Computed properties of Hf3MoS8 (P-3m1)

Hf3MoS8 was derived from Hf3TiS8 (P-3m1; itself made from HfS2 by substitution) by replacing Ti by Mo.

We optimised the atoms and lattice with plane-wave rVV10 in the DFT code, keeping the symmetry. For comparison we relaxed it with r2SCAN+rVV10.

Computing times, on virtual CPUs of a shared Intel Xeon (Granite Rapids) server
Method | k-points | One run
rVV10 | 11×11×2 | 2.1 min on 1 CPU
r2SCAN+rVV10 | 11×11×2 | 92 s on 4 CPUs
HSE06 | 6×6×1 | 3 min on 2 CPUs
One run is the wall time to compute the 12-atom cell from scratch, at fixed geometry with those k-points, plus any analysis of its bands, orbitals and charges, which differs between methods.

A machine-learned potential finds that this structure, once disturbed, distorts and gains at least 38 meV per atom. The density of states is a broadened average over interpolated bands, and can be 20% or more from the value at the Fermi level itself. rVV10: This metal's phonons change too much with the k-mesh or smearing to give. The formation energy's elemental references include the S8 molecule. The geometry comes from the rVV10 functional, which tends to make lattice constants too large, by up to about 3%.

Property | Method and value
Formation energy (eV/atom) | rVV10 gives −1.403, r2SCAN+rVV10 gives −1.550
Volume per atom (Å³) | rVV10 gives 21.61, r2SCAN+rVV10 gives 21.19
Bulk modulus (GPa) | rVV10 gives 42
Density of states within 0.4 eV of E_F (states/eV per atom) | rVV10 gives 0.26, r2SCAN+rVV10 gives 0.20
Shear modulus (GPa) | rVV10 gives 27

It has no band gap in rVV10, and the states at the Fermi level are mainly Mo d and S p.

At 0 K, rVV10 finds it unstable, with imaginary vibration at the zone centre (down to 91i cm⁻¹).

The crystal is trigonal, P-3m1 (No. 164), with a = 3.586 Å, c = 23.287 Å. Its sites are S 2d (2/3, 1/3, 0.1821), 2d (1/3, 2/3, 0.0605), 2d (2/3, 1/3, 0.4360), 2d (1/3, 2/3, 0.3101); Mo 1a (0, 0, 0); Hf 2c (0, 0, 0.2462), 1b (0, 0, 1/2).